Monoclinic Cs2CaZn2Se2S2 from first principles

This crystal was built from Cs2CaCd2S4 (C2/m) by replacing Cd by Zn, then replacing 50% of the S by Se in an ordered pattern.

Structure relaxed by HSE06 in our DFT code. Relaxed separately: r2SCAN (our DFT code) and r2SCAN+SOC (our DFT code).

Computing times, on virtual CPUs of a shared AMD EPYC server
Method | k-points | One run
HSE06 (our DFT code) | 4×2×4 | 48 s on 2 CPUs
r2SCAN (our DFT code) | 7×4×7 | 1.8 min on 1 CPU
r2SCAN+SOC (our DFT code) | 7×4×7 | 2.1 min on 2 CPUs
PBE0 (our DFT code) | 4×2×4 | 54 s on 2 CPUs
One run is the wall time to compute the 9-atom cell from scratch, at fixed geometry with those k-points, plus any analysis of its bands, orbitals and charges, which differs between methods. Semilocal runs correct the energies, forces and stresses of HSE06 (our DFT code) and PBE0 (our DFT code) for a coarse k-mesh, and a single run's time leaves them out.

The formation energy's elemental references include the S8 molecule. The HSE06 k-mesh is coarse, which can put its gap about 0.05 eV off.

The crystal is monoclinic (C2/m). Its primitive cell in JSON:
{"lattice_angstrom": [[4.1513, 0.0, 0.0], [0.0, 8.3448, -0.0016], [-2.0757, -2.5396, 7.4384]], "species": ["S", "S", "Se", "Se", "Ca", "Zn", "Zn", "Cs", "Cs"], "fractional": [[0.2027, 0.1404, 0.4055], [0.7973, 0.8596, 0.5945], [0.4764, 0.2283, 0.9527], [0.5236, 0.7717, 0.0473], [0.0, 0.0, 0.0], [0.3268, 0.026, 0.6537], [0.6732, 0.974, 0.3463], [0.1346, 0.5478, 0.2691], [0.8654, 0.4522, 0.7309]]}

Property | HSE06 | r2SCAN | r2SCAN+SOC
Band gap (eV) | 3.03 | 2.60 | 2.54
Formation energy (eV/atom) | −1.356 | −1.438 | −1.438
Volume per atom (Å³) | 28.63 | 28.22 | 28.22
Bulk modulus (GPa) | 26 | 28 | n/a

In HSE06 the gap is direct. The machine-learned potential PET-OMAD-S+D3(BJ) disagrees on the volume per atom, giving 25.40 Å³. mBEEF in the program VASP has no result, as its relaxation didn't settle in 14 steps.

At 0 K, PBEsol in our DFT code finds no imaginary vibration at the zone centre. Its HSE06 energy of mixing from Cs2CaZn2S4 and Cs2CaZn2Se4 in the C2/m structure is +13 meV/atom.